Relaxed structures: Cu2ZnSnS4

In Cu2ZnSnS4, one Zn atom in 4 was replaced by Ga, In or Sb. All runs used one cell of 32 atoms, in which the atoms and the lattice relaxed.

Ga substituting for Zn in Cu2ZnSnS4 (I-42m), 1 in 4, relaxed in PBEsol (VASP):
{"group": "I-4m2", "cell": {"a": 7.664, "c": 21.384}, "sites": [["Cu", "16j", 0.2474, 0.2504, 0.1254], ["Ga", "2a", 0, 0, 0], ["S", "8i", 0, 0.2324, 0.9321], ["S", "8i", 0, 0.2375, 0.4314], ["S", "8i", 0, 0.2586, 0.1838], ["S", "8i", 0, 0.2631, 0.6814], ["Sn", "4e", 0, 0, 0.2521], ["Sn", "4f", 0, 0.5, 0.0014], ["Zn", "2b", 0, 0, 0.5], ["Zn", "2c", 0, 0.5, 0.25], ["Zn", "2d", 0, 0.5, 0.75]]}

In substituting for Zn in Cu2ZnSnS4 (I-42m), 1 in 4, relaxed in PBEsol (VASP):
{"group": "I-4m2", "cell": {"a": 7.698, "c": 21.542}, "sites": [["Cu", "16j", 0.2456, 0.2481, 0.3729], ["In", "2a", 0, 0, 0], ["S", "8i", 0, 0.2316, 0.4309], ["S", "8i", 0, 0.2521, 0.9277], ["S", "8i", 0, 0.2588, 0.6843], ["S", "8i", 0, 0.2613, 0.1825], ["Sn", "4e", 0, 0, 0.2487], ["Sn", "4f", 0, 0.5, 0.0043], ["Zn", "2b", 0, 0, 0.5], ["Zn", "2c", 0, 0.5, 0.25], ["Zn", "2d", 0, 0.5, 0.75]]}

Sb substituting for Zn in Cu2ZnSnS4 (I-42m), 1 in 4, relaxed in PBEsol (VASP):
{"group": "I-4m2", "cell": {"a": 7.72, "c": 21.648}, "sites": [["Cu", "16j", 0.2414, 0.2466, 0.3721], ["S", "8i", 0, 0.2331, 0.432], ["S", "8i", 0, 0.2555, 0.6858], ["S", "8i", 0, 0.2633, 0.1821], ["S", "8i", 0, 0.2643, 0.9219], ["Sb", "2a", 0, 0, 0], ["Sn", "4e", 0, 0, 0.2467], ["Sn", "4f", 0, 0.5, 0.002], ["Zn", "2b", 0, 0, 0.5], ["Zn", "2c", 0, 0.5, 0.25], ["Zn", "2d", 0, 0.5, 0.75]]}
